Pb3GeSn2 (Imm2)

This crystal was modelled from Si3GeSn2 (Imm2; itself made from Si by substitution) by replacing Si by Pb.

PBEsol: plane-wave DFT (VASP), gave the structure
SevenNet-0: machine-learned potential, relaxed for itself

Computing times, on virtual CPUs of a shared server
Method | k-points | One run
PBEsol (VASP) | 8×8×8 | 96 s on 6 CPUs
SevenNet-0 | n/a | under 1 s on 1 CPU
One run is the wall time to compute the 6-atom cell from scratch, at fixed geometry with those k-points, plus any analysis of its bands, orbitals and charges, which differs between methods.

The density of states is a broadened average over interpolated bands, and can be 20% or more from the value at the Fermi level itself.

Method | Formation energy (eV/atom) | Volume per atom (Å³) | Bulk modulus (GPa) | Density of states at E_F (states/eV per atom)
PBEsol | 0.221 | 35.78 | n/a | 0.23
SevenNet-0 | 0.190 | 38.51 | 30 | n/a

It has no band gap in PBEsol, and the states at the Fermi level are mainly Pb p and Sn p.

At 0 K, SevenNet-0 finds a vibration that is very soft or unstable. In PBEsol it is unstable against its elements.

The crystal is orthorhombic (Imm2). Its primitive cell in fractional coordinates:
a, b, c = 4.595, 4.659, 10.548 Å; α, β, γ = 102.76°, 102.58°, 90°
Pb 0.7491 0.2491 0.4983
Pb 0.1559 0.1559 0.3118
Pb 0.422 0.922 0.8439
Ge 0.0804 0.5804 0.1608
Sn 0.8345 0.8345 0.669
Sn 0.5081 0.5081 0.0163